Relaxed structures: Li3Cd

A uniaxial stress strained Li3Cd along [111]. Positive strain is tensile. The atoms and the rest of the lattice relaxed, so that the only stress is the imposed one.

Li3Cd (Fm-3m), -1.5% uniaxial strain along [111], relaxed in PBEsol (VASP):
{"group": "R-3m", "cell": {"a": 4.658, "c": 11.201}, "sites": [["Cd", "3a", 0, 0, 0], ["Li", "3b", 0, 0, 0.5], ["Li", "6c", 0, 0, 0.2504]]}

Li3Cd (Fm-3m), -0.75% uniaxial strain along [111], relaxed in PBEsol (VASP):
{"group": "R-3m", "cell": {"a": 4.65, "c": 11.286}, "sites": [["Cd", "3a", 0, 0, 0], ["Li", "3b", 0, 0, 0.5], ["Li", "6c", 0, 0, 0.2502]]}

Li3Cd (Fm-3m), +0.75% uniaxial strain along [111], relaxed in PBEsol (VASP):
{"group": "R-3m", "cell": {"a": 4.634, "c": 11.457}, "sites": [["Cd", "3a", 0, 0, 0], ["Li", "3b", 0, 0, 0.5], ["Li", "6c", 0, 0, 0.2498]]}

Li3Cd (Fm-3m), +1.5% uniaxial strain along [111], relaxed in PBEsol (VASP):
{"group": "R-3m", "cell": {"a": 4.626, "c": 11.542}, "sites": [["Cd", "3a", 0, 0, 0], ["Li", "3b", 0, 0, 0.5], ["Li", "6c", 0, 0, 0.2496]]}

Li3Cd (Fm-3m), +1.5% uniaxial strain along [111], other dimensions held, relaxed in PBEsol (VASP):
{"group": "R-3m", "cell": {"a": 4.642, "c": 11.542}, "sites": [["Cd", "3a", 0, 0, 0], ["Li", "3b", 0, 0, 0.5], ["Li", "6c", 0, 0, 0.2497]]}
